Relaxed structures: Mg6ZnS7

A uniaxial stress strained Mg6ZnS7 along [0001]. Positive strain is tensile. Indices refer to the conventional cell of the ordered crystal (R-3m). On the cubic axes of the simpler crystal in which Mg and Zn aren't told apart, [0001] is of the type <111>. The atoms and the rest of the lattice relaxed, so that the only stress is the imposed one.

Mg6ZnS7 (R-3m), -1.5% uniaxial strain along [0001], relaxed in PBE (VASP):
{"group": "R-3m", "cell": {"a": 3.696, "c": 62.132}, "sites": [["Mg", "6c", 0, 0, 0.1427], ["Mg", "6c", 0, 0, 0.2863], ["Mg", "6c", 0, 0, 0.4282], ["S", "3b", 0, 0, 0.5], ["S", "6c", 0, 0, 0.0709], ["S", "6c", 0, 0, 0.2145], ["S", "6c", 0, 0, 0.3562], ["Zn", "3a", 0, 0, 0]]}

Mg6ZnS7 (R-3m), -0.75% uniaxial strain along [0001], relaxed in PBE (VASP):
{"group": "R-3m", "cell": {"a": 3.689, "c": 62.605}, "sites": [["Mg", "6c", 0, 0, 0.1427], ["Mg", "6c", 0, 0, 0.2863], ["Mg", "6c", 0, 0, 0.4282], ["S", "3b", 0, 0, 0.5], ["S", "6c", 0, 0, 0.0709], ["S", "6c", 0, 0, 0.2145], ["S", "6c", 0, 0, 0.3562], ["Zn", "3a", 0, 0, 0]]}

Mg6ZnS7 (R-3m), +0.75% uniaxial strain along [0001], relaxed in PBE (VASP):
{"group": "R-3m", "cell": {"a": 3.677, "c": 63.551}, "sites": [["Mg", "6c", 0, 0, 0.1427], ["Mg", "6c", 0, 0, 0.2863], ["Mg", "6c", 0, 0, 0.4282], ["S", "3b", 0, 0, 0.5], ["S", "6c", 0, 0, 0.071], ["S", "6c", 0, 0, 0.2145], ["S", "6c", 0, 0, 0.3562], ["Zn", "3a", 0, 0, 0]]}

Mg6ZnS7 (R-3m), +1.5% uniaxial strain along [0001], relaxed in PBE (VASP):
{"group": "R-3m", "cell": {"a": 3.672, "c": 64.024}, "sites": [["Mg", "6c", 0, 0, 0.1427], ["Mg", "6c", 0, 0, 0.2863], ["Mg", "6c", 0, 0, 0.4282], ["S", "3b", 0, 0, 0.5], ["S", "6c", 0, 0, 0.071], ["S", "6c", 0, 0, 0.2145], ["S", "6c", 0, 0, 0.3562], ["Zn", "3a", 0, 0, 0]]}

Mg6ZnS7 (R-3m), +1.5% uniaxial strain along [0001], other dimensions held, relaxed in PBE (VASP):
{"group": "R-3m", "cell": {"a": 3.683, "c": 64.024}, "sites": [["Mg", "6c", 0, 0, 0.1427], ["Mg", "6c", 0, 0, 0.2863], ["Mg", "6c", 0, 0, 0.4282], ["S", "3b", 0, 0, 0.5], ["S", "6c", 0, 0, 0.071], ["S", "6c", 0, 0, 0.2145], ["S", "6c", 0, 0, 0.3562], ["Zn", "3a", 0, 0, 0]]}
